Relaxed structures: In2O3

In In2O3, one In atom in 16 (site 1 of 2) was replaced by Fe, Ge or Bi. All runs used one cell of 40 atoms, in which the atoms and the lattice relaxed.

In2O3 (Ia-3), relaxed in r2SCAN (our DFT code):
{"group": "Ia-3", "cell": {"a": 10.158}, "sites": [["In", "8b", 0.25, 0.25, 0.25], ["In", "24d", 0, 0.25, 0.466], ["O", "48e", 0.1099, 0.1546, 0.6178]]}

In2O3 (Ia-3), relaxed in SOGGA11 (VASP):
{"group": "Ia-3", "cell": {"a": 10.318}, "sites": [["In", "8b", 0.25, 0.25, 0.25], ["In", "24d", 0, 0.25, 0.4583], ["O", "48e", 0.1103, 0.1577, 0.6154]]}

In2O3 (Ia-3), relaxed in r2SCAN+rVV10 (our DFT code):
{"group": "Ia-3", "cell": {"a": 10.13}, "sites": [["In", "8b", 0.25, 0.25, 0.25], ["In", "24d", 0, 0.25, 0.4661], ["O", "48e", 0.1096, 0.1547, 0.6181]]}

Fe substituting for In (site 1 of 2) in In2O3 (Ia-3), 1 in 16, spin-polarized, relaxed in r2SCAN (our DFT code):
{"group": "R-3", "cell": {"a": 14.287, "c": 8.778}, "sites": [["Fe", "3b", 0, 0, 0.5], ["In", "9d", 0, 0.5, 0.5], ["In", "18f", 0.0129, 0.776, 0.5213], ["In", "18f", 0.0716, 0.177, 0.1464], ["O", "18f", 0.0013, 0.2725, 0.2378], ["O", "18f", 0.0104, 0.482, 0.2535], ["O", "18f", 0.0637, 0.165, 0.8931], ["O", "18f", 0.0694, 0.9243, 0.3837]]}

Fe substituting for In (site 1 of 2) in In2O3 (Ia-3), 1 in 16, spin-polarized, relaxed in PBEsol (our DFT code):
{"group": "R-3", "cell": {"a": 14.29, "c": 8.781}, "sites": [["Fe", "3b", 0, 0, 0.5], ["In", "9d", 0, 0.5, 0.5], ["In", "18f", 0.0129, 0.7762, 0.5213], ["In", "18f", 0.0716, 0.177, 0.1465], ["O", "18f", 0.0013, 0.2724, 0.2378], ["O", "18f", 0.0105, 0.4822, 0.2535], ["O", "18f", 0.0638, 0.1651, 0.8934], ["O", "18f", 0.0692, 0.9245, 0.3838]]}

Fe substituting for In (site 1 of 2) in In2O3 (Ia-3), 1 in 16, spin-polarized, relaxed in r2SCAN+rVV10 (our DFT code):
{"group": "R-3", "cell": {"a": 14.247, "c": 8.753}, "sites": [["Fe", "3b", 0, 0, 0.5], ["In", "9d", 0, 0.5, 0.5], ["In", "18f", 0.0129, 0.776, 0.5212], ["In", "18f", 0.0716, 0.177, 0.1464], ["O", "18f", 0.0012, 0.2726, 0.2382], ["O", "18f", 0.0102, 0.4818, 0.2534], ["O", "18f", 0.0637, 0.165, 0.8928], ["O", "18f", 0.0692, 0.9241, 0.3836]]}

Ge substituting for In (site 1 of 2) in In2O3 (Ia-3), 1 in 16, relaxed in r2SCAN (our DFT code):
{"group": "R-3", "cell": {"a": 14.275, "c": 8.811}, "sites": [["Ge", "3b", 0, 0, 0.5], ["In", "9d", 0, 0.5, 0.5], ["In", "18f", 0.0141, 0.7767, 0.5199], ["In", "18f", 0.0708, 0.1757, 0.1468], ["O", "18f", 0.0029, 0.2714, 0.2409], ["O", "18f", 0.0111, 0.4819, 0.2519], ["O", "18f", 0.0633, 0.1656, 0.8935], ["O", "18f", 0.066, 0.9306, 0.3864]]}

Ge substituting for In (site 1 of 2) in In2O3 (Ia-3), 1 in 16, relaxed in PBEsol (our DFT code):
{"group": "R-3", "cell": {"a": 14.282, "c": 8.819}, "sites": [["Ge", "3b", 0, 0, 0.5], ["In", "9d", 0, 0.5, 0.5], ["In", "18f", 0.014, 0.7766, 0.5202], ["In", "18f", 0.0708, 0.1758, 0.1466], ["O", "18f", 0.0028, 0.2713, 0.2407], ["O", "18f", 0.011, 0.482, 0.2521], ["O", "18f", 0.0633, 0.1656, 0.8937], ["O", "18f", 0.0662, 0.9301, 0.3863]]}

Ge substituting for In (site 1 of 2) in In2O3 (Ia-3), 1 in 16, relaxed in r2SCAN+rVV10 (our DFT code):
{"group": "R-3", "cell": {"a": 14.237, "c": 8.783}, "sites": [["Ge", "3b", 0, 0, 0.5], ["In", "9d", 0, 0.5, 0.5], ["In", "18f", 0.0142, 0.7767, 0.5196], ["In", "18f", 0.0708, 0.1758, 0.1469], ["O", "18f", 0.0028, 0.2715, 0.2413], ["O", "18f", 0.0108, 0.4816, 0.2519], ["O", "18f", 0.0633, 0.1655, 0.8932], ["O", "18f", 0.0658, 0.9304, 0.3863]]}

Bi substituting for In (site 1 of 2) in In2O3 (Ia-3), 1 in 16, relaxed in r2SCAN (our DFT code):
{"group": "R-3", "cell": {"a": 14.478, "c": 8.814}, "sites": [["Bi", "3a", 0, 0, 0], ["In", "9e", 0, 0.5, 0], ["In", "18f", 0.0092, 0.7679, 0.0245], ["In", "18f", 0.0729, 0.1791, 0.6413], ["O", "18f", 0.0017, 0.7282, 0.2668], ["O", "18f", 0.0089, 0.483, 0.7569], ["O", "18f", 0.0638, 0.1628, 0.3898], ["O", "18f", 0.0771, 0.9114, 0.88]]}

Bi substituting for In (site 1 of 2) in In2O3 (Ia-3), 1 in 16, relaxed in PBEsol (our DFT code):
{"group": "R-3", "cell": {"a": 14.48, "c": 8.82}, "sites": [["Bi", "3b", 0, 0, 0.5], ["In", "9d", 0, 0.5, 0.5], ["In", "18f", 0.0093, 0.7682, 0.5245], ["In", "18f", 0.0729, 0.1792, 0.1412], ["O", "18f", 0.0016, 0.7283, 0.7667], ["O", "18f", 0.0093, 0.4833, 0.2567], ["O", "18f", 0.0639, 0.1631, 0.8901], ["O", "18f", 0.0769, 0.912, 0.38]]}

Bi substituting for In (site 1 of 2) in In2O3 (Ia-3), 1 in 16, relaxed in SOGGA11 (VASP):
{"group": "R-3", "cell": {"a": 14.691, "c": 8.965}, "sites": [["Bi", "3b", 0, 0, 0.5], ["In", "9d", 0, 0.5, 0.5], ["In", "18f", 0.0126, 0.7741, 0.5294], ["In", "18f", 0.0702, 0.1819, 0.1361], ["O", "18f", 0.001, 0.7261, 0.7707], ["O", "18f", 0.0125, 0.4835, 0.2573], ["O", "18f", 0.0614, 0.1637, 0.8903], ["O", "18f", 0.0779, 0.9153, 0.3759]]}

Bi substituting for In (site 1 of 2) in In2O3 (Ia-3), 1 in 16, relaxed in r2SCAN+rVV10 (our DFT code):
{"group": "R-3", "cell": {"a": 14.435, "c": 8.791}, "sites": [["Bi", "3a", 0, 0, 0], ["In", "9e", 0, 0.5, 0], ["In", "18f", 0.0091, 0.7678, 0.0246], ["In", "18f", 0.0729, 0.1791, 0.6413], ["O", "18f", 0.0018, 0.7281, 0.2666], ["O", "18f", 0.0087, 0.4827, 0.757], ["O", "18f", 0.0638, 0.1627, 0.3894], ["O", "18f", 0.0769, 0.9111, 0.88]]}
